Relaxed structures: AgCu3O2

Hydrostatic pressure was applied to AgCu3O2. The atoms and the lattice relaxed at each pressure.

AgCu3O2 (R-3m), at 4 GPa, relaxed in PBEsol (VASP) (doubtful):
{"group": "R-3m", "cell": {"a": 5.499, "c": 9.086}, "sites": [["Ag", "3a", 0, 0, 0], ["Cu", "9e", 0, 0.5, 0], ["O", "6c", 0, 0, 0.2359]]}

AgCu3O2 (R-3m), at 8 GPa, relaxed in PBEsol (VASP) (doubtful):
{"group": "R-3m", "cell": {"a": 5.405, "c": 9.086}, "sites": [["Ag", "3a", 0, 0, 0], ["Cu", "9e", 0, 0.5, 0], ["O", "6c", 0, 0, 0.2322]]}

AgCu3O2 (R-3m), at 16 GPa, relaxed in PBEsol (VASP) (doubtful):
{"group": "R-3m", "cell": {"a": 5.262, "c": 9.071}, "sites": [["Ag", "3a", 0, 0, 0], ["Cu", "9e", 0, 0.5, 0], ["O", "6c", 0, 0, 0.2269]]}
